Relaxed structures: Zr3Ti3NiSb2

In Zr3Ti3NiSb2, one Ti atom in 9 was replaced by V or Ag. All runs used one cell of 27 atoms, in which the atoms and the lattice relaxed.

Zr3Ti3NiSb2 (P31m), relaxed in HSE06:
{"group": "P31m", "cell": {"a": 7.383, "c": 3.657}, "sites": [["Ni", "1a", 0, 0, 0.0001], ["Sb", "2b", "1/3", "2/3", 0.4999], ["Ti", "3c", 0, 0.2279, 0.5001], ["Zr", "3c", 0, 0.6042, 0.9999]]}

V substituting for Ti in Zr3Ti3NiSb2 (P31m), 1 in 9, relaxed in r2SCAN:
27
Lattice="-3.6805 -6.3816 -3.6912 -3.6862 6.3848 -3.6908 7.3669 -0.0034 -3.6912" pbc="T T T"
Ti -0.83 -1.444 -9.224
Ti 1.665 -0.003 -9.224
V -0.849 1.471 -9.23
Ni 3.674 -6.363 -7.373
Zr 1.468 -2.542 -7.373
Zr -2.858 0.026 -7.391
Ni -0.007 0.012 -7.389
Zr 1.407 2.489 -7.391
Sb 0.008 -4.264 -5.53
Sb -3.678 -2.115 -5.544
Sb 3.688 -2.138 -5.53
Ti -0.828 -1.464 -5.546
Ti 1.681 -0.015 -5.546
Ti -0.85 1.472 -5.456
Sb -3.701 2.129 -5.537
Sb 3.671 2.128 -5.544
Sb 0.007 4.27 -5.537
Zr -2.272 -3.891 -3.684
Zr 1.467 -2.541 -3.701
Zr -2.917 -0.004 -3.689
Ni 0.013 -0.022 -3.691
Zr 4.506 0.022 -3.684
Zr 1.462 2.524 -3.689
Zr -2.233 3.868 -3.69
Ti -0.849 1.471 -1.923
Ti -0.836 -1.459 -1.84
Ti 1.682 -0.006 -1.84

V substituting for Ti in Zr3Ti3NiSb2 (P31m), 1 in 9, relaxed in PBEsol:
27
Lattice="-3.6548 -6.3329 -3.6414 -3.6568 6.3338 -3.6409 7.3119 -0.0013 -3.6414" pbc="T T T"
Ti -0.834 -1.445 -9.101
Ti 1.668 0 -9.101
V -0.847 1.466 -9.106
Ni 3.641 -6.307 -7.276
Zr 1.453 -2.517 -7.277
Zr -2.84 0.021 -7.291
Ni -0.011 0.02 -7.288
Zr 1.401 2.47 -7.291
Sb 0.011 -4.23 -5.456
Sb -3.651 -2.099 -5.469
Sb 3.657 -2.125 -5.456
Ti -0.83 -1.467 -5.473
Ti 1.685 -0.015 -5.473
Sb -3.671 2.109 -5.461
Sb 3.644 2.112 -5.469
Sb 0.009 4.234 -5.461
Ti -0.85 1.473 -5.394
Zr -2.249 -3.859 -3.636
Zr 1.454 -2.518 -3.648
Zr -2.89 -0.006 -3.638
Ni 0.013 -0.022 -3.641
Zr 4.467 0.018 -3.636
Zr 1.45 2.5 -3.638
Zr -2.217 3.84 -3.641
Ti -0.851 1.473 -1.883
Ti -0.839 -1.463 -1.813
Ti 1.686 -0.005 -1.813

V substituting for Ti in Zr3Ti3NiSb2 (P31m), 1 in 9, relaxed in HSE06:
27
Lattice="-3.6555 -6.3578 -3.6757 -3.678 6.3705 -3.6752 7.3338 -0.0132 -3.6757" pbc="T T T"
Ti -0.813 -1.424 -9.185
Ti 1.639 -0.008 -9.185
V -0.844 1.463 -9.194
Zr -2.84 0.041 -7.36
Zr 1.384 2.48 -7.36
Zr 1.472 -2.549 -7.338
Ni 0.005 -0.009 -7.336
Sb 0.009 -4.253 -5.504
Sb -3.662 -2.099 -5.524
Sb 3.679 -2.134 -5.504
Ti -0.814 -1.453 -5.506
Ti 1.666 -0.022 -5.506
Sb -3.696 2.128 -5.514
Sb 3.649 2.122 -5.524
Sb 0.005 4.265 -5.514
Ti -0.846 1.466 -5.386
Zr -2.27 -3.873 -3.668
Zr 1.474 -2.553 -3.687
Zr -2.931 0.001 -3.673
Ni 0.012 -0.02 -3.677
Zr 4.489 0.029 -3.668
Zr 1.464 2.539 -3.673
Zr -2.223 3.85 -3.678
Ti -0.845 1.464 -1.963
Ti -0.823 -1.448 -1.847
Ti 1.666 -0.011 -1.847
Ni -0.002 0.003 -0.01

Ag substituting for Ti in Zr3Ti3NiSb2 (P31m), 1 in 9, relaxed in r2SCAN:
27
Lattice="-3.6443 -6.3709 -3.7239 -3.696 6.4016 -3.7254 7.3395 -0.0294 -3.7239" pbc="T T T"
Ti -0.808 -1.453 -9.317
Ti 1.662 -0.027 -9.317
Ag -0.842 1.458 -9.291
Zr 1.45 -2.511 -7.42
Ni 0.04 -0.068 -7.372
Zr -2.835 0.03 -7.418
Zr 1.392 2.47 -7.418
Sb -0.011 -4.264 -5.571
Sb -3.688 -2.106 -5.591
Sb 3.698 -2.122 -5.571
Sb -3.725 2.145 -5.594
Sb 3.668 2.14 -5.591
Sb 0.005 4.299 -5.594
Ti -0.846 -1.479 -5.507
Ti 1.704 -0.007 -5.507
Ti -0.86 1.489 -5.429
Zr -2.254 3.904 -3.759
Zr -2.272 -3.89 -3.75
Zr 1.477 -2.558 -3.714
Zr -2.962 0.023 -3.729
Ni 0.006 -0.011 -3.74
Zr 4.505 0.023 -3.75
Zr 1.462 2.577 -3.729
Ti -0.849 1.471 -2.038
Ti -0.835 -1.471 -1.93
Ti 1.691 -0.012 -1.93
Ni 0.018 -0.031 -0.087

Ag substituting for Ti in Zr3Ti3NiSb2 (P31m), 1 in 9, relaxed in PBEsol:
27
Lattice="-3.6211 -6.3221 -3.673 -3.6652 6.3483 -3.6741 7.2857 -0.0251 -3.673" pbc="T T T"
Ti -0.811 -1.442 -9.188
Ti 1.654 -0.019 -9.188
Ag -0.843 1.46 -9.169
Zr 1.439 -2.493 -7.316
Ni 0.037 -0.064 -7.269
Zr -2.817 0.023 -7.321
Zr 1.388 2.451 -7.321
Sb -0.012 -4.23 -5.495
Sb -3.663 -2.088 -5.512
Sb 3.669 -2.105 -5.495
Sb -3.692 2.123 -5.518
Sb 3.639 2.128 -5.512
Sb 0.008 4.258 -5.518
Ti -0.848 -1.483 -5.436
Ti 1.708 -0.007 -5.436
Ti -0.859 1.487 -5.369
Zr -2.252 -3.86 -3.697
Zr 1.464 -2.536 -3.666
Zr -2.935 0.023 -3.673
Ni 0.007 -0.012 -3.687
Zr 4.468 0.02 -3.697
Zr 1.447 2.553 -3.673
Zr -2.236 3.873 -3.707
Ti -0.85 1.472 -1.994
Ti -0.839 -1.476 -1.901
Ti 1.698 -0.011 -1.901
Ni 0.019 -0.033 -0.088

Ag substituting for Ti in Zr3Ti3NiSb2 (P31m), 1 in 9, relaxed in HSE06:
27
Lattice="-3.6242 -6.3535 -3.7024 -3.6906 6.3923 -3.703 7.3144 -0.0381 -3.7024" pbc="T T T"
Ti -0.797 -1.456 -9.268
Ti 1.659 -0.038 -9.268
Ag -0.857 1.485 -9.233
Zr 1.453 -2.516 -7.382
Ni 0.043 -0.074 -7.35
Zr -2.839 0.032 -7.368
Zr 1.392 2.474 -7.368
Sb -3.669 -2.104 -5.561
Sb -3.714 2.144 -5.559
Sb 3.656 2.125 -5.561
Sb 0 4.289 -5.559
Sb -0.006 -4.256 -5.538
Sb 3.689 -2.123 -5.538
Ti -0.834 -1.467 -5.472
Ti 1.688 -0.011 -5.472
Ti -0.853 1.477 -5.382
Zr -2.25 -3.867 -3.729
Zr 1.473 -2.552 -3.688
Zr -2.965 0.021 -3.71
Ni 0.004 -0.007 -3.716
Zr 4.474 0.015 -3.729
Zr 1.464 2.578 -3.71
Zr -2.244 3.887 -3.734
Ti -0.843 1.459 -2.041
Ti -0.823 -1.464 -1.916
Ti 1.679 -0.02 -1.916
Ni 0.015 -0.026 -0.076
